Relaxed structures: Ga2Al2AsSb3

One point defect at a time was put into Ga2Al2AsSb3: Ga-on-Sb antisite (site 1 of 3); Sb vacancy (site 3 of 3). The perfect cell has 32 atoms. Its lattice was held, and the atoms relaxed.

Ga2Al2AsSb3 (Pm), relaxed in r2SCAN (VASP):
{"group": "Pm", "cell": {"a": 7.39, "b": 4.268, "c": 7.393, "beta": 109.4}, "sites": [["Al", "1a", 0.0101, 0, 0.9897], ["Al", "1b", 0.4823, 0.5, 0.993], ["As", "1b", 0.1236, 0.5, 0.8742], ["Ga", "1a", 0.5013, 0, 0.5025], ["Ga", "1b", 0.0054, 0.5, 0.5133], ["Sb", "1a", 0.1261, 0, 0.3754], ["Sb", "1a", 0.626, 0, 0.8768], ["Sb", "1b", 0.6253, 0.5, 0.3751]]}

Ga2Al2AsSb3 (Pm), relaxed in PBEsol (VASP):
{"group": "Pm", "cell": {"a": 7.371, "b": 4.261, "c": 7.372, "beta": 109.37}, "sites": [["Al", "1a", 0.0103, 0, 0.99], ["Al", "1b", 0.4822, 0.5, 0.993], ["As", "1b", 0.1229, 0.5, 0.8735], ["Ga", "1a", 0.5014, 0, 0.5026], ["Ga", "1b", 0.0053, 0.5, 0.513], ["Sb", "1a", 0.1262, 0, 0.3757], ["Sb", "1a", 0.6264, 0, 0.877], ["Sb", "1b", 0.6254, 0.5, 0.3753]]}

Ga2Al2AsSb3 (Pm), relaxed in LDA (CP2K):
{"group": "Pm", "cell": {"a": 7.302, "b": 4.222, "c": 7.303, "beta": 109.38}, "sites": [["Al", "1a", 0.0096, 0, 0.9905], ["Al", "1b", 0.0068, 0.5, 0.5164], ["As", "1b", 0.1255, 0.5, 0.8764], ["Ga", "1a", 0.4981, 0, 0.4991], ["Ga", "1b", 0.4869, 0.5, 0.9947], ["Sb", "1a", 0.1233, 0, 0.374], ["Sb", "1a", 0.6245, 0, 0.8743], ["Sb", "1b", 0.6252, 0.5, 0.3747]]}

A neutral Ga-on-Sb antisite (site 1 of 3) in Ga2Al2AsSb3 (Pm), 32-atom cell, relaxed in r2SCAN (VASP):
32
Lattice="4.933 0 6.9731 -2.4597 8.5365 6.9683 -2.4597 -8.5365 6.9683" pbc="T T T"
Ga -0.047 0 2.556
Ga 2.278 0 3.367
Al -1.199 -1.977 3.63
Al -1.199 1.977 3.63
As -1.229 -2.13 6.129
Sb 2.491 0 6.053
As -1.229 2.13 6.129
Al -2.349 -4.281 6.903
Ga 1.15 -2.108 6.934
Al -2.357 0 6.914
Ga 1.15 2.108 6.934
Al -2.349 4.281 6.903
Sb -2.478 -4.348 9.582
Sb 1.256 -2.136 9.588
Sb -2.472 0 9.587
Sb 1.256 2.136 9.588
Sb -2.478 4.348 9.582
Ga -0.015 -4.288 10.444
Ga -0.01 0 10.44
Ga -0.015 4.288 10.444
Al -3.675 -2.163 10.58
Al -3.675 2.163 10.58
Sb 0.017 -4.286 13.06
As -3.674 -2.137 13.071
Sb 0.011 0 13.06
As -3.674 2.137 13.071
Sb 0.017 4.286 13.06
Ga -1.301 -2.148 13.89
Ga -1.301 2.148 13.89
Al -4.763 0 13.964
Sb -1.216 -2.114 16.546
Sb -1.216 2.114 16.546

A neutral Ga-on-Sb antisite (site 1 of 3) in Ga2Al2AsSb3 (Pm), 32-atom cell, relaxed in PBEsol (VASP):
32
Lattice="4.9207 0 6.9581 -2.4508 8.521 6.9513 -2.4508 -8.521 6.9513" pbc="T T T"
Ga -0.062 0 2.544
Ga 2.254 0 3.349
Al -1.197 -1.967 3.627
Al -1.197 1.967 3.627
Sb 2.493 0 6.027
As -1.216 -2.128 6.123
As -1.216 2.128 6.123
Al -2.34 -4.275 6.888
Ga 1.157 -2.1 6.919
Al -2.347 0 6.897
Ga 1.157 2.1 6.919
Al -2.34 4.275 6.888
Sb -2.478 -4.347 9.56
Sb 1.255 -2.136 9.566
Sb -2.465 0 9.564
Sb 1.255 2.136 9.566
Sb -2.478 4.347 9.56
Ga -0.018 -4.282 10.414
Ga -0.007 0 10.411
Ga -0.018 4.282 10.414
Al -3.663 -2.161 10.555
Al -3.663 2.161 10.555
Sb 0.022 -4.28 13.026
As -3.654 -2.131 13.044
Sb 0.016 0 13.028
As -3.654 2.131 13.044
Sb 0.022 4.28 13.026
Ga -1.288 -2.145 13.859
Al -4.745 0 13.931
Ga -1.288 2.145 13.859
Sb -1.211 -2.105 16.507
Sb -1.211 2.105 16.507

A neutral Ga-on-Sb antisite (site 1 of 3) in Ga2Al2AsSb3 (Pm), 32-atom cell, relaxed in LDA (CP2K):
32
Lattice="4.8731 0 6.8926 -2.4288 8.4442 6.8871 -2.4288 -8.4442 6.8871" pbc="T T T"
Ga -0.053 0 2.524
Ga 2.24 0 3.328
Al -1.181 -1.955 3.579
Al -1.181 1.955 3.579
Sb 2.466 0 5.98
As -1.211 -2.108 6.057
As -1.211 2.108 6.057
Al -2.324 -4.236 6.828
Al -2.33 0 6.836
Al -2.324 4.236 6.828
Ga 1.143 -2.083 6.857
Ga 1.143 2.083 6.857
Sb -2.452 -4.301 9.471
Sb 1.244 -2.115 9.479
Sb -2.441 0 9.474
Sb 1.244 2.115 9.479
Sb -2.452 4.301 9.471
Ga -0.016 -4.242 10.322
Ga -0.006 0 10.32
Ga -0.016 4.242 10.322
Al -3.629 -2.139 10.447
Al -3.629 2.139 10.447
Sb 0.02 -4.242 12.91
As -3.628 -2.111 12.918
Sb 0.014 0 12.911
As -3.628 2.111 12.918
Sb 0.02 4.242 12.91
Ga -1.279 -2.126 13.731
Ga -1.279 2.126 13.731
Al -4.707 0 13.806
Sb -1.202 -2.088 16.354
Sb -1.202 2.088 16.354

A neutral Sb vacancy (site 3 of 3) in Ga2Al2AsSb3 (Pm), 32-atom cell, relaxed in r2SCAN (VASP):
31
Lattice="4.933 0 6.9731 -2.4597 8.5365 6.9683 -2.4597 -8.5365 6.9683" pbc="T T T"
Sb 0.35 0.071 2.701
Al -1.117 -2.026 3.591
Al -1.106 2.134 3.607
As -1.438 -6.402 6
As -1.26 -2.095 6.113
Sb 2.524 0.013 6.102
As -1.212 2.134 6.122
As -1.26 6.363 6.113
Al -2.384 0.035 6.94
Al -2.384 4.233 6.94
Al -2.347 -4.242 7.004
Ga 1.093 -2.062 6.963
Ga 1.183 2.134 6.969
Sb 1.272 -2.072 9.621
Sb -2.709 0.118 9.611
Sb 1.272 2.134 9.625
Sb -2.709 4.15 9.611
Sb 1.272 6.34 9.621
Sb -2.109 -4.339 9.669
Ga 0.542 -4.569 10.434
Ga -0.172 0.05 10.434
Ga -0.172 4.218 10.434
Al -3.576 -2.242 10.559
Sb 0.065 -4.282 13.07
Sb -0.056 -0.041 13.087
Sb -0.056 4.309 13.087
Ga -1.478 2.134 13.329
Ga -1.366 -2.206 13.932
Al -4.806 -0.026 13.972
Ga -1.918 0.301 17.403
Al 0.38 2.134 17.445

A neutral Sb vacancy (site 3 of 3) in Ga2Al2AsSb3 (Pm), 32-atom cell, relaxed in PBEsol (VASP):
31
Lattice="4.9207 0 6.9581 -2.4508 8.521 6.9513 -2.4508 -8.521 6.9513" pbc="T T T"
Sb 0.382 0.067 2.708
Al -1.106 -2.021 3.579
Al -1.094 2.13 3.591
As -1.445 -6.391 5.968
As -1.257 -2.095 6.103
Sb 2.517 0.017 6.066
As -1.209 2.13 6.105
As -1.257 6.356 6.103
Ga 1.091 -2.046 6.95
Al -2.375 0.034 6.932
Ga 1.175 2.13 6.942
Al -2.375 4.226 6.932
Al -2.342 -4.239 6.994
Sb 1.263 -2.062 9.61
Sb -2.718 0.141 9.599
Sb 1.273 2.13 9.593
Sb -2.718 4.119 9.599
Sb 1.263 6.322 9.61
Sb -2.069 -4.328 9.659
Ga 0.589 -4.587 10.386
Ga -0.184 0.059 10.418
Ga -0.184 4.202 10.418
Al -3.556 -2.24 10.531
Sb 0.066 -4.278 13.017
Sb -0.055 -0.047 13.068
Sb -0.055 4.307 13.068
Ga -1.476 2.13 13.304
Ga -1.36 -2.214 13.901
Al -4.793 -0.021 13.945
Ga -1.862 0.327 17.337
Al 0.337 2.13 17.389

A neutral Sb vacancy (site 3 of 3) in Ga2Al2AsSb3 (Pm), 32-atom cell, relaxed in LDA (CP2K):
31
Lattice="4.8731 0 6.8926 -2.4288 8.4442 6.8871 -2.4288 -8.4442 6.8871" pbc="T T T"
Sb 0.357 0.068 2.676
Al -1.1 -2.007 3.541
Al -1.089 2.111 3.554
As -1.427 -6.333 5.917
As -1.246 -2.078 6.043
Sb 2.496 0.018 6.012
As -1.2 2.111 6.049
As -1.246 6.3 6.043
Al -2.325 -4.203 6.93
Ga 1.086 -2.033 6.882
Al -2.356 0.032 6.872
Ga 1.168 2.111 6.879
Al -2.356 4.19 6.872
Sb 1.252 -2.053 9.517
Sb -2.684 0.131 9.508
Sb 1.26 2.111 9.504
Sb -2.684 4.091 9.508
Sb 1.252 6.275 9.517
Sb -2.072 -4.29 9.563
Ga 0.555 -4.546 10.29
Ga -0.173 0.055 10.322
Ga -0.173 4.167 10.322
Al -3.528 -2.215 10.428
Sb 0.067 -4.24 12.9
Sb -0.051 -0.044 12.945
Sb -0.051 4.266 12.945
Ga -1.455 2.111 13.211
Ga -1.343 -2.189 13.77
Al -4.753 -0.019 13.817
Ga -1.874 0.324 17.178
Al 0.352 2.111 17.221
